Orthorhombic AuAgGa4 from first principles

The starting structure is that of AuGa2 (Pnma), with half of the Au replaced by Ag in one ordered arrangement.

Method
PBEsol: plane-wave DFT (GPAW), gave the structure
PET-OMAD-S: machine-learned potential, relaxed for itself

Computing times, on virtual CPUs of a shared server
Method | k-points | One run
PBEsol (GPAW) | 10×5×4 | 2.2 min on 4 CPUs
r2SCAN (VASP) | 10×5×4 | not given
PET-OMAD-S | n/a | under 1 s on 1 CPU
One run is the wall time to compute the 12-atom cell from scratch, at fixed geometry with those k-points, plus any analysis of its bands, orbitals and charges, which differs between methods.

A machine-learned potential finds that this structure, once disturbed, distorts and gains at least 16 meV per atom. The density of states is a broadened average over interpolated bands, and can be 20% or more from the value at the Fermi level itself.

Structure
The crystal is orthorhombic (Pmn21). Its primitive cell in POSCAR format:
AuAgGa4
1.0
0 -3.5647 0
0 0 7.0049
-8.4482 0 0
Ga Ag Au
8 2 2
Direct
0.5 0.3788 0.0555
0.5 0.8834 0.4414
0 0.1166 0.9414
0 0.6212 0.5555
0.5 0.8004 0.8624
0.5 0.3026 0.6421
0 0.6974 0.1421
0 0.1996 0.3624
0.5 0.0067 0.1561
0 0.9933 0.6561
0.5 0.5036 0.3426
0 0.4964 0.8426

Properties
Method | Formation energy (eV/atom) | Volume per atom (Å³) | Bulk modulus (GPa) | Density of states within 0.4 eV of E_F (states/eV per atom)
PBEsol | −0.099 | 17.58 | n/a | 0.32
PET-OMAD-S | −0.069 | 17.38 | 75 | n/a

It has no band gap in PBEsol.

Stability
At 0 K, PET-OMAD-S finds it unstable, with imaginary vibration in a supercell of 48 atoms (down to 39i cm⁻¹).